Relaxed structures: Ti3VSi2Ge2

In Ti3VSi2Ge2, one Ge atom in 8 was replaced by Al, In or Sn. All runs used one cell of 32 atoms, in which the atoms and the lattice relaxed.

Ti3VSi2Ge2 (Pmmm), relaxed in r2SCAN:
{"group": "Pmmm", "cell": {"a": 3.579, "b": 4.44, "c": 7.459}, "sites": [["Ge", "2r", 0, 0.5, 0.2525], ["Si", "2s", 0.5, 0, 0.2564], ["Ti", "1a", 0, 0, 0], ["Ti", "1f", 0.5, 0.5, 0], ["Ti", "1h", 0.5, 0.5, 0.5], ["V", "1c", 0, 0, 0.5]]}

Al substituting for Ge in Ti3VSi2Ge2 (Pmmm), 1 in 8, relaxed in r2SCAN:
{"group": "Fmm2", "cell": {"a": 8.739, "b": 14.377, "c": 15.041}, "sites": [["Al", "4a", 0, 0, 0.9023], ["Ge", "4a", 0, 0, 0.1516], ["Ge", "4a", 0, 0, 0.4014], ["Ge", "4a", 0, 0, 0.6458], ["Ge", "8c", 0, 0.248, 0.9019], ["Ge", "8c", 0, 0.2492, 0.649], ["Si", "16e", 0.232, 0.1219, 0.9036], ["Si", "16e", 0.248, 0.1267, 0.6471], ["Ti", "8b", 0.25, 0.25, 0.2776], ["Ti", "8c", 0, 0.1251, 0.7723], ["Ti", "8c", 0, 0.1255, 0.5224], ["Ti", "8c", 0, 0.1259, 0.0296], ["Ti", "8c", 0, 0.126, 0.2771], ["Ti", "8d", 0.2479, 0, 0.7735], ["V", "8b", 0.25, 0.25, 0.0234], ["V", "8d", 0.246, 0, 0.0271]]}

Al substituting for Ge in Ti3VSi2Ge2 (Pmmm), 1 in 8, relaxed in PBE:
{"group": "Fmm2", "cell": {"a": 8.796, "b": 14.431, "c": 15.126}, "sites": [["Al", "4a", 0, 0, 0.9022], ["Ge", "4a", 0, 0, 0.1513], ["Ge", "4a", 0, 0, 0.4015], ["Ge", "4a", 0, 0, 0.646], ["Ge", "8c", 0, 0.2486, 0.9019], ["Ge", "8c", 0, 0.2494, 0.649], ["Si", "16e", 0.234, 0.122, 0.9036], ["Si", "16e", 0.2483, 0.1267, 0.6472], ["Ti", "8b", 0.25, 0.25, 0.2776], ["Ti", "8c", 0, 0.1253, 0.7724], ["Ti", "8c", 0, 0.1254, 0.5228], ["Ti", "8c", 0, 0.1258, 0.277], ["Ti", "8c", 0, 0.1259, 0.0291], ["Ti", "8d", 0.2476, 0, 0.7737], ["V", "8b", 0.25, 0.25, 0.0233], ["V", "8d", 0.2455, 0, 0.0271]]}

In substituting for Ge in Ti3VSi2Ge2 (Pmmm), 1 in 8, relaxed in r2SCAN:
{"group": "Fmm2", "cell": {"a": 8.825, "b": 14.42, "c": 15.077}, "sites": [["Ge", "4a", 0, 0, 0.1497], ["Ge", "4a", 0, 0, 0.4018], ["Ge", "4a", 0, 0, 0.6475], ["Ge", "8c", 0, 0.2486, 0.9016], ["Ge", "8c", 0, 0.2496, 0.6494], ["In", "4a", 0, 0, 0.9019], ["Si", "16e", 0.2484, 0.1253, 0.6472], ["Si", "16e", 0.2491, 0.1256, 0.9039], ["Ti", "8b", 0.25, 0.25, 0.2752], ["Ti", "8c", 0, 0.125, 0.5249], ["Ti", "8c", 0, 0.1251, 0.2756], ["Ti", "8c", 0, 0.1285, 0.7698], ["Ti", "8c", 0, 0.1298, 0.0307], ["Ti", "8d", 0.2491, 0, 0.7742], ["V", "8b", 0.25, 0.25, 0.0254], ["V", "8d", 0.2483, 0, 0.0265]]}

In substituting for Ge in Ti3VSi2Ge2 (Pmmm), 1 in 8, relaxed in PBE:
{"group": "Fmm2", "cell": {"a": 8.885, "b": 14.473, "c": 15.167}, "sites": [["Ge", "4a", 0, 0, 0.1496], ["Ge", "4a", 0, 0, 0.4019], ["Ge", "4a", 0, 0, 0.6475], ["Ge", "8c", 0, 0.2486, 0.9016], ["Ge", "8c", 0, 0.2497, 0.6495], ["In", "4a", 0, 0, 0.9018], ["Si", "16e", 0.2488, 0.1254, 0.6473], ["Si", "16e", 0.2492, 0.1255, 0.4038], ["Ti", "8b", 0.25, 0.25, 0.2754], ["Ti", "8c", 0, 0.125, 0.2755], ["Ti", "8c", 0, 0.1251, 0.5252], ["Ti", "8c", 0, 0.1287, 0.7696], ["Ti", "8c", 0, 0.13, 0.0307], ["Ti", "8d", 0.2488, 0, 0.7743], ["V", "8b", 0.25, 0.25, 0.0252], ["V", "8d", 0.2479, 0, 0.0265]]}

Sn substituting for Ge in Ti3VSi2Ge2 (Pmmm), 1 in 8, relaxed in r2SCAN:
{"group": "Fmm2", "cell": {"a": 8.91, "b": 14.384, "c": 15.029}, "sites": [["Ge", "4a", 0, 0, 0.1493], ["Ge", "4a", 0, 0, 0.4016], ["Ge", "4a", 0, 0, 0.6485], ["Ge", "8c", 0, 0.2488, 0.9015], ["Ge", "8c", 0, 0.2496, 0.6496], ["Si", "16e", 0.2433, 0.126, 0.4037], ["Si", "16e", 0.2487, 0.1251, 0.6471], ["Sn", "4a", 0, 0, 0.9022], ["Ti", "8b", 0.25, 0.25, 0.2754], ["Ti", "8c", 0, 0.1251, 0.2746], ["Ti", "8c", 0, 0.1252, 0.5262], ["Ti", "8c", 0, 0.128, 0.7705], ["Ti", "8c", 0, 0.1294, 0.0304], ["Ti", "8d", 0.2491, 0, 0.2748], ["V", "8b", 0.25, 0.25, 0.0251], ["V", "8d", 0.2491, 0, 0.5256]]}

Sn substituting for Ge in Ti3VSi2Ge2 (Pmmm), 1 in 8, relaxed in PBE:
{"group": "Fmm2", "cell": {"a": 8.974, "b": 14.426, "c": 15.122}, "sites": [["Ge", "4a", 0, 0, 0.1494], ["Ge", "4a", 0, 0, 0.4018], ["Ge", "4a", 0, 0, 0.6483], ["Ge", "8c", 0, 0.2485, 0.9015], ["Ge", "8c", 0, 0.2497, 0.6497], ["Si", "16e", 0.2427, 0.1262, 0.4036], ["Si", "16e", 0.249, 0.1251, 0.6471], ["Sn", "4a", 0, 0, 0.9023], ["Ti", "8b", 0.25, 0.25, 0.2755], ["Ti", "8c", 0, 0.1251, 0.2746], ["Ti", "8c", 0, 0.1253, 0.5263], ["Ti", "8c", 0, 0.128, 0.7703], ["Ti", "8c", 0, 0.1294, 0.0306], ["Ti", "8d", 0.2492, 0, 0.2751], ["V", "8b", 0.25, 0.25, 0.025], ["V", "8d", 0.2494, 0, 0.5253]]}
